Relaxed structures: KAsS3

One point defect at a time was put into KAsS3: K vacancy; As vacancy; S-on-As antisite. The perfect cell has 30 atoms. Its lattice was held, and the atoms relaxed.

KAsS3 (P21), relaxed in r2SCAN (our DFT code):
{"group": "P2_1", "cell": {"a": 4.629, "b": 7.671, "c": 7.745, "beta": 99.24}, "sites": [["As", "2a", 0.2773, 0.5009, 0.754], ["K", "2a", 0.0516, 0.4922, 0.1818], ["S", "2a", 0.0967, 0.8562, 0.4322], ["S", "2a", 0.4095, 0.0452, 0.4558], ["S", "2a", 0.4842, 0.2991, 0.9206]]}

KAsS3 (P21), relaxed in PBEsol (our DFT code):
{"group": "P2_1", "cell": {"a": 4.606, "b": 7.391, "c": 7.653, "beta": 100.21}, "sites": [["As", "2a", 0.2191, 0.0062, 0.7443], ["K", "2a", 0.4425, 0.9827, 0.3165], ["S", "2a", 0.0045, 0.7925, 0.579], ["S", "2a", 0.0894, 0.5561, 0.0439], ["S", "2a", 0.3997, 0.3561, 0.0662]]}

KAsS3 (started in P21), relaxed in SG4 (VASP):
30
Lattice="4.5999 7.4281 0.024 5.9763 0 -7.555 -7.8235 0 -7.627" pbc="T T T"
S 2.621 6.363 -11.885
S -0.589 0.402 -11.726
S 0.118 4.116 -11.035
S 4.717 4.116 -11.011
S -3.092 2.649 -10.876
S 1.508 2.649 -10.852
As -1.601 3.76 -9.451
As 2.999 3.76 -9.427
K 1.368 7.301 -8.97
K 5.968 7.301 -8.946
S -5.442 2.184 -8.226
S -0.842 2.184 -8.202
S 3.758 2.184 -8.178
S -1.005 5.898 -6.98
S 3.595 5.898 -6.956
S 8.194 5.898 -6.932
K -3.215 3.586 -6.212
K 1.385 3.586 -6.188
K 5.985 3.586 -6.164
As -4.846 0.046 -5.755
As -0.246 0.046 -5.731
As 4.354 0.046 -5.707
S 1.245 6.363 -4.306
S 5.845 6.363 -4.282
S -1.965 0.402 -4.147
S 2.635 0.402 -4.123
S 3.341 4.116 -3.432
S 0.131 2.649 -3.273
As 1.623 3.76 -1.848
K 4.592 7.301 -1.367

KAsS3 (P21), relaxed in r2SCAN+D3(BJ)-ATM (our DFT code):
{"group": "P2_1", "cell": {"a": 4.608, "b": 7.487, "c": 7.684, "beta": 99.0}, "sites": [["As", "2a", 0.2243, 0.0046, 0.7449], ["K", "2a", 0.4474, 0.9854, 0.3169], ["S", "2a", 0.0167, 0.7964, 0.5797], ["S", "2a", 0.0897, 0.5507, 0.0437], ["S", "2a", 0.4025, 0.3567, 0.0681]]}

A neutral K vacancy in KAsS3 (P21), 30-atom cell, relaxed in r2SCAN (our DFT code):
29
Lattice="4.629 7.6712 0.0551 5.9631 0 -7.574 -7.924 0 -7.7393" pbc="T T T"
S 2.497 6.553 -11.932
S -0.686 0.259 -11.673
S 0.06 4.071 -11.306
S 4.685 4.158 -11.057
S 1.479 2.681 -10.962
S -3.143 2.77 -11.037
As -1.618 3.894 -9.662
As 2.95 3.793 -9.49
K -3.287 0.03 -9.083
K 5.942 7.536 -8.889
S -5.502 2.243 -8.337
S 3.622 2.206 -8.255
S -0.922 2.397 -8.3
S -1.006 6.163 -6.998
S 8.327 6.244 -6.975
S 3.467 6.272 -7.03
K -3.355 3.82 -6.333
K 1.425 3.787 -6.219
As -0.363 0.055 -5.758
As -4.952 0.029 -5.737
As 4.341 0.082 -5.681
S 5.819 6.509 -4.424
S 1.185 6.562 -4.275
S -2.016 0.305 -4.077
S 2.556 0.286 -4.117
S 3.335 4.168 -3.45
S 0.155 2.741 -3.273
As 1.66 3.823 -1.791
K 4.715 7.666 -1.322

A neutral K vacancy in KAsS3 (P21), 30-atom cell, relaxed in PBEsol (our DFT code):
29
Lattice="4.6058 7.3913 0.0183 5.9925 0 -7.5076 -7.8248 0 -7.5626" pbc="T T T"
S 2.603 6.337 -11.811
S -0.576 0.355 -11.52
S 0.138 4.046 -11.1
S -3.058 2.674 -10.854
S 4.737 4.092 -10.885
S 1.53 2.605 -10.812
As -1.54 3.787 -9.471
As 3.009 3.677 -9.327
K 1.38 7.312 -8.954
K 5.936 7.162 -8.831
S 3.686 2.014 -8.168
S -5.37 2.08 -8.161
S -0.811 2.245 -8.159
S 3.469 5.978 -6.957
S -0.966 5.884 -6.894
S 8.29 5.954 -6.928
K -3.241 3.608 -6.19
K 1.492 3.551 -6.099
As -0.317 0.088 -5.694
As 4.355 0.147 -5.676
As -4.884 0.088 -5.648
S 5.859 6.282 -4.407
S 1.233 6.336 -4.237
S 2.586 0.388 -4.097
S -1.957 0.38 -4.01
S 3.338 4.109 -3.381
S 0.158 2.639 -3.211
As 1.671 3.707 -1.736
K 4.681 7.28 -1.363

A neutral K vacancy in KAsS3 (P21), 30-atom cell, relaxed in SG4 (VASP):
29
Lattice="4.5999 7.4281 0.024 5.9763 0 -7.555 -7.8235 0 -7.627" pbc="T T T"
S 2.592 6.382 -11.923
S -0.585 0.345 -11.624
S 0.128 4.052 -11.159
S 1.509 2.617 -10.869
S -3.069 2.688 -10.922
S 4.715 4.1 -10.94
As -1.556 3.798 -9.538
As 2.987 3.684 -9.388
K 1.374 7.343 -9.023
K 5.922 7.197 -8.888
S 3.669 2.026 -8.229
S -5.373 2.095 -8.248
S -0.828 2.255 -8.232
S 3.457 6.032 -6.983
S 8.273 5.995 -6.955
S -0.964 5.919 -6.934
K -3.254 3.622 -6.238
K 1.483 3.57 -6.144
As -4.871 0.084 -5.698
As -0.322 0.101 -5.726
As 4.344 0.155 -5.715
S 5.851 6.329 -4.449
S 1.233 6.372 -4.279
S 2.578 0.384 -4.137
S -1.965 0.372 -4.043
S 3.334 4.112 -3.397
S 0.147 2.659 -3.222
As 1.667 3.721 -1.757
K 4.675 7.316 -1.364

A neutral K vacancy in KAsS3 (P21), 30-atom cell, relaxed in r2SCAN+D3(BJ)-ATM (our DFT code):
29
Lattice="4.6078 7.4866 0.0657 5.9176 0 -7.5054 -7.9059 0 -7.7025" pbc="T T T"
S 2.464 6.398 -11.854
S -0.708 0.294 -11.595
S 0.03 4.02 -11.217
S -3.158 2.711 -10.974
S 4.632 4.1 -10.964
S 1.442 2.625 -10.867
As -1.651 3.824 -9.584
As 2.901 3.735 -9.397
K 1.306 7.456 -8.975
K 5.893 7.301 -8.826
S -5.515 2.169 -8.279
S 3.584 2.138 -8.181
S -0.951 2.31 -8.242
S -1.004 5.99 -6.952
S 3.451 6.083 -6.969
S 8.271 6.057 -6.898
K -3.344 3.671 -6.281
K 1.397 3.636 -6.149
As -4.934 0.061 -5.722
As -0.355 0.07 -5.731
As 4.321 0.106 -5.65
S 5.795 6.354 -4.378
S 1.175 6.414 -4.253
S -2.008 0.342 -4.062
S 2.543 0.325 -4.084
S 3.306 4.114 -3.408
S 0.137 2.678 -3.236
As 1.632 3.758 -1.758
K 4.685 7.416 -1.323

A neutral As vacancy in KAsS3 (P21), 30-atom cell, spin-polarized, relaxed in r2SCAN (our DFT code):
29
Lattice="4.629 7.6712 0.0551 5.9631 0 -7.574 -7.924 0 -7.7393" pbc="T T T"
S 2.433 6.558 -12.033
S -0.765 0.309 -11.8
S 1.447 2.863 -11.109
S 4.688 4.174 -11.133
S -3.132 2.8 -10.967
S -0.147 4.079 -11.043
As 2.937 3.852 -9.555
K 1.118 7.557 -9.2
K 6.006 7.642 -8.99
S -5.66 2.199 -8.261
S 3.691 2.284 -8.306
S 3.51 6.05 -7.158
S -1.076 6.117 -7.096
S -0.377 1.812 -7.01
S 8.249 6.173 -7.043
K -3.226 3.745 -6.506
K 6.066 3.714 -6.069
As -0.603 0.003 -5.957
As 4.427 0.065 -5.885
K 1.845 3.683 -5.88
As -0.394 7.664 -5.802
S 5.811 6.9 -4.607
S 2.61 0.644 -4.423
S 1.104 6.543 -4.349
S -2.124 0.326 -4.228
S 0.16 2.767 -3.268
S 3.46 4.317 -3.091
As 1.601 3.845 -1.735
K 4.622 7.58 -1.47

A neutral As vacancy in KAsS3 (P21), 30-atom cell, spin-polarized, relaxed in PBEsol (our DFT code):
29
Lattice="4.6058 7.3913 0.0183 5.9925 0 -7.5076 -7.8248 0 -7.5626" pbc="T T T"
S 2.561 6.316 -11.845
S -0.658 0.397 -11.586
S 1.493 2.791 -10.981
S 4.744 4.086 -11.029
S -3.02 2.624 -10.805
S -0.131 3.968 -10.809
As 3.017 3.748 -9.431
K 1.125 7.131 -9.075
K 6.004 7.362 -8.886
S 3.798 2.148 -8.218
S -5.523 2.057 -8.099
S 3.502 5.794 -7.115
S -0.368 1.833 -6.971
S 8.235 5.912 -7.008
S -1.055 5.876 -6.945
K -3.161 3.564 -6.375
K 6.106 3.532 -6.035
As -0.567 0.038 -5.869
As 4.461 0.102 -5.827
K 1.875 3.535 -5.822
As -4.949 0.06 -5.706
S 5.85 6.629 -4.611
S 2.674 0.661 -4.332
S 1.147 6.312 -4.242
S -2.058 0.388 -4.112
S 0.174 2.657 -3.247
S 3.491 4.161 -3.119
As 1.638 3.729 -1.731
K 4.616 7.222 -1.501

A neutral As vacancy in KAsS3 (P21), 30-atom cell, spin-polarized, relaxed in r2SCAN+D3(BJ)-ATM (our DFT code):
29
Lattice="4.6078 7.4866 0.0657 5.9176 0 -7.5054 -7.9059 0 -7.7025" pbc="T T T"
S 2.413 6.395 -11.942
S -0.773 0.337 -11.713
S 4.624 4.096 -11.074
S 1.372 2.824 -11.029
S -0.205 4.06 -10.905
S -3.119 2.737 -10.814
As 2.888 3.78 -9.486
K 1.087 7.296 -9.13
K 5.946 7.424 -8.916
S 3.654 2.205 -8.254
S -5.688 2.113 -8.221
S 3.501 5.887 -7.095
S -0.415 1.83 -7.018
S -1.059 5.921 -7.037
S 8.208 6.005 -6.968
K -3.242 3.605 -6.494
K 6.019 3.592 -5.973
As -0.607 0.043 -5.923
As -4.987 0 -5.832
As 4.416 0.085 -5.834
K 1.816 3.596 -5.849
S 5.786 6.738 -4.581
S 2.61 0.649 -4.359
S 1.105 6.384 -4.3
S -2.115 0.364 -4.187
S 0.138 2.692 -3.269
S 3.432 4.235 -3.059
As 1.553 3.765 -1.719
K 4.606 7.322 -1.475

A neutral S-on-As antisite in KAsS3 (P21), 30-atom cell, spin-polarized, relaxed in r2SCAN (our DFT code):
30
Lattice="4.629 7.6712 0.0551 5.9631 0 -7.574 -7.924 0 -7.7393" pbc="T T T"
S 2.568 6.588 -11.966
S -0.658 0.395 -11.869
S 0.271 4.22 -11.487
S 4.688 4.207 -11.108
S 1.484 2.736 -10.9
S -3.122 2.838 -10.774
As 2.958 3.875 -9.509
S -1.803 3.732 -9.344
K 1.26 7.46 -9.067
K 5.944 7.594 -8.989
S -5.631 2.234 -8.312
S -1.123 2.249 -8.184
S 3.675 2.315 -8.224
S -0.999 6.111 -7.046
S 3.639 6.111 -6.987
S 8.239 6.18 -6.989
K -3.382 3.813 -6.335
K 1.331 3.776 -6.251
K 5.963 3.739 -6.128
As -0.275 0.005 -5.767
As -0.246 7.668 -5.781
As 4.389 0.018 -5.743
S 1.221 6.545 -4.32
S 5.879 6.613 -4.27
S -1.987 0.316 -4.171
S 2.652 0.41 -4.191
S 0.136 2.753 -3.323
S 3.368 4.221 -3.324
As 1.553 3.819 -1.798
K 4.619 7.61 -1.348

A neutral S-on-As antisite in KAsS3 (P21), 30-atom cell, spin-polarized, relaxed in PBEsol (our DFT code):
30
Lattice="4.6058 7.3913 0.0183 5.9925 0 -7.5076 -7.8248 0 -7.5626" pbc="T T T"
S 2.635 6.318 -11.768
S -0.579 0.439 -11.669
S 0.34 4.195 -11.275
S 4.754 4.119 -10.997
S 1.543 2.661 -10.757
S -3.02 2.728 -10.58
As 3.051 3.775 -9.375
S -1.668 3.623 -9.188
K 1.251 7.105 -8.964
K 5.947 7.258 -8.912
S -5.481 2.092 -8.144
S 3.792 2.179 -8.133
S -0.98 2.132 -8.034
S 8.204 5.883 -6.975
S -1.002 5.838 -6.918
S 3.604 5.855 -6.926
K -3.296 3.601 -6.189
K 1.415 3.563 -6.15
K 6.012 3.548 -6.065
As -4.835 0.025 -5.698
As 4.421 0.025 -5.731
As -0.275 0.068 -5.707
S 5.895 6.415 -4.272
S 2.678 0.517 -4.222
S 1.26 6.294 -4.234
S -1.95 0.382 -4.081
S 0.156 2.64 -3.289
S 3.382 4.136 -3.301
As 1.581 3.709 -1.77
K 4.596 7.25 -1.382

A neutral S-on-As antisite in KAsS3 (P21), 30-atom cell, spin-polarized, relaxed in r2SCAN+D3(BJ)-ATM (our DFT code):
30
Lattice="4.6078 7.4866 0.0657 5.9176 0 -7.5054 -7.9059 0 -7.7025" pbc="T T T"
S 2.528 6.429 -11.872
S -0.683 0.424 -11.778
S 0.229 4.151 -11.406
S 4.635 4.138 -11.027
S 1.439 2.671 -10.807
S -3.132 2.772 -10.703
As 2.914 3.809 -9.426
S -1.822 3.67 -9.274
K 1.226 7.243 -9.008
K 5.888 7.365 -8.919
S -5.628 2.164 -8.268
S 3.635 2.236 -8.162
S -1.128 2.179 -8.135
S -1.01 5.944 -6.992
S 3.608 5.946 -6.926
S 8.186 6.014 -6.921
K -3.383 3.67 -6.285
K 1.313 3.632 -6.195
K 5.917 3.603 -6.061
As -4.859 0.022 -5.81
As -0.278 0.031 -5.732
As 4.367 0.043 -5.701
S 1.21 6.39 -4.285
S 2.634 0.447 -4.157
S 5.849 6.458 -4.227
S -1.983 0.349 -4.14
S 0.127 2.688 -3.294
S 3.348 4.158 -3.302
As 1.537 3.757 -1.776
K 4.597 7.37 -1.337
